GeSc2Sb2Te7 (P3m1)

This crystal was built from GeBi2Sb2Te7 (P3m1; itself made from GeSb4Te7 by substitution) by replacing Bi by Sc.

How was it computed?
Structure relaxed by rev-vdW-DF2 in the program VASP.

Computing times, on virtual CPUs of a shared server
Method | k-points | One run
rev-vdW-DF2 (VASP) | 8×8×1 | 3.5 min on 8 CPUs
One run is the wall time to compute the 12-atom cell from scratch, at fixed geometry with those k-points, plus any analysis of its bands, orbitals and charges, which differs between methods.

Spin-orbit coupling is left out of the properties listed below, though the crystal holds Te.

Where are the atoms?
The crystal is trigonal (P3m1). Its primitive cell in POSCAR format:
GeSc2Sb2Te7
1.0
2.1028 3.6422 0
-4.2057 0 0
0 0 23.7021
Ge Sb Te Sc
1 2 7 2
Direct
0 0 0.5003
0.3333 0.6667 0.9154
0.6667 0.3333 0.3416
0.6667 0.3333 0.8434
0.3333 0.6667 0.148
0 0 0.7218
0.3333 0.6667 0.4325
0.6667 0.3333 0.5808
0 0 0.0079
0 0 0.2692
0.6667 0.3333 0.0825
0.3333 0.6667 0.6564

Sc has 6 Te at 2.88 to 3.02 Å; Ge has 6 Te at 2.91 to 3.09 Å; Sb has 6 Te at 2.97 to 3.27 Å.

What does the calculation predict?
Method | Band gap (eV) | Formation energy (eV/atom) | Volume per atom (Å³) | Harmonic-mean hole mass (m_e)
rev-vdW-DF2 | 0.43 | −0.574 | 30.26 | 0.29

In rev-vdW-DF2 the gap is indirect; the valence edge is mainly Te p.